Relaxed structures: IrPd3Zn4

In IrPd3Zn4, a fraction x of the Ir atoms was replaced by Co. Every composition used one cell of 16 atoms with 2 of these sites, and the atoms and the lattice relaxed.

IrPd3Zn4 (P4/mmm), relaxed in r2SCAN (VASP):
{"group": "P4/mmm", "cell": {"a": 3.05, "c": 11.92}, "sites": [["Ir", "1a", 0, 0, 0], ["Pd", "1b", 0, 0, 0.5], ["Pd", "2g", 0, 0, 0.2505], ["Zn", "2h", 0.5, 0.5, 0.1213], ["Zn", "2h", 0.5, 0.5, 0.3737]]}

CoIrPd6Zn8 (I4/mmm), relaxed in PBEsol (VASP):
{"group": "I4/mmm", "cell": {"a": 4.256, "c": 23.671}, "sites": [["Co", "2a", 0, 0, 0], ["Ir", "2b", 0, 0, 0.5], ["Pd", "4e", 0, 0, 0.1233], ["Pd", "4e", 0, 0, 0.2502], ["Pd", "4e", 0, 0, 0.3761], ["Zn", "8g", 0, 0.5, 0.0587], ["Zn", "8g", 0, 0.5, 0.1863]]}

CoIrPd6Zn8 (I4/mmm), relaxed in SOGGA (VASP):
{"group": "I4/mmm", "cell": {"a": 4.238, "c": 23.606}, "sites": [["Co", "2a", 0, 0, 0], ["Ir", "2b", 0, 0, 0.5], ["Pd", "4e", 0, 0, 0.1233], ["Pd", "4e", 0, 0, 0.2502], ["Pd", "4e", 0, 0, 0.3762], ["Zn", "8g", 0, 0.5, 0.0588], ["Zn", "8g", 0, 0.5, 0.1863]]}

CoPd3Zn4 (P4/mmm), relaxed in r2SCAN (VASP):
{"group": "P4/mmm", "cell": {"a": 2.993, "c": 11.888}, "sites": [["Co", "1a", 0, 0, 0], ["Pd", "1b", 0, 0, 0.5], ["Pd", "2g", 0, 0, 0.2421], ["Zn", "2h", 0.5, 0.5, 0.1102], ["Zn", "2h", 0.5, 0.5, 0.37]]}

CoPd3Zn4 (P4/mmm), relaxed in PBEsol (VASP):
{"group": "P4/mmm", "cell": {"a": 2.98, "c": 11.795}, "sites": [["Co", "1a", 0, 0, 0], ["Pd", "1b", 0, 0, 0.5], ["Pd", "2g", 0, 0, 0.2421], ["Zn", "2h", 0.5, 0.5, 0.1106], ["Zn", "2h", 0.5, 0.5, 0.3701]]}

CoPd3Zn4 (P4/mmm), relaxed in SOGGA (VASP):
{"group": "P4/mmm", "cell": {"a": 2.968, "c": 11.764}, "sites": [["Co", "1a", 0, 0, 0], ["Pd", "1b", 0, 0, 0.5], ["Pd", "2g", 0, 0, 0.2422], ["Zn", "2h", 0.5, 0.5, 0.1107], ["Zn", "2h", 0.5, 0.5, 0.3701]]}
